Computed properties of RbSnAs (P3m1)

RbSnAs was derived from NaSnAs (P3m1) by replacing Na by Rb.

Structure relaxed by r2SCAN in the program VASP. Relaxed separately: the hybrid HSE06 (VASP) and PBEsol (Quantum ESPRESSO).

Computing times, on virtual CPUs of a shared Intel Xeon server
Method | k-points | One run
r2SCAN (VASP) | 8×8×5 | not given
PBEsol (Quantum ESPRESSO) | 8×8×5 | 3 min on 1 CPU
MS2 (GPAW) | 8×8×5 | not given
LMBJ (VASP) | 8×8×5 | not given
HSE06 (VASP) | 4×4×3 | not given
One run is the wall time to compute the 3-atom cell from scratch, at fixed geometry with those k-points, plus any analysis of its bands, orbitals and charges, which differs between methods. Semilocal runs correct the energies, forces and stresses of HSE06 (VASP) for a coarse k-mesh, and a single run's time leaves them out.

A mobility here is the drift mobility that phonons alone allow, with no impurities, defects or alloy disorder; a Hall mobility can be 0.6 to 2 times that. It is from the Boltzmann equation at the r2SCAN geometry, with bands fitted to a separate HSE06 run and spin–orbit coupling added. The phonons and couplings are PBEsol's, as the program for them takes no meta-GGA. The phonons are adjusted to match the speeds of sound and zone-centre vibrations of r2SCAN (VASP), and PBEsol's permittivity is lowered by a rule tuned to measured ones. In tests with r2SCAN the mobility was 0.7 to 1.2 times the highest measured one for the purest crystals (Si, Ge, GaAs and InP). Across 33 crystals this ratio was typically 1.3, as it was with PBEsol, and between 0.8 and 5 in four cases out of five. A change of under about 10% can be numerical. The HSE06 k-mesh is coarse, which can put its gap about 0.05 eV off.

The crystal is trigonal, P3m1 (No. 156), with a = 4.179 Å, c = 6.726 Å. Its sites are Rb 1a (0, 0, 0.008); As 1c (2/3, 1/3, 0.648); Sn 1b (1/3, 2/3, 0.454).

Property | Method and value
Band gap (eV) | r2SCAN gives 0.52, HSE06 gives 0.70, PBEsol gives 0.32
Formation energy (eV/atom) | r2SCAN gives −0.472, HSE06 gives −0.407, PBEsol gives −0.372
Volume per atom (Å³) | r2SCAN gives 33.91, HSE06 gives 33.95, PBEsol gives 32.83
Electron mobility at 300 K (mean over directions), in cm²/(V s) | r2SCAN gives 1411

The hybrid MN12-SX in the program VASP has no result, as it failed a test of convergence.

At 0 K, r2SCAN finds no imaginary vibration at the zone centre.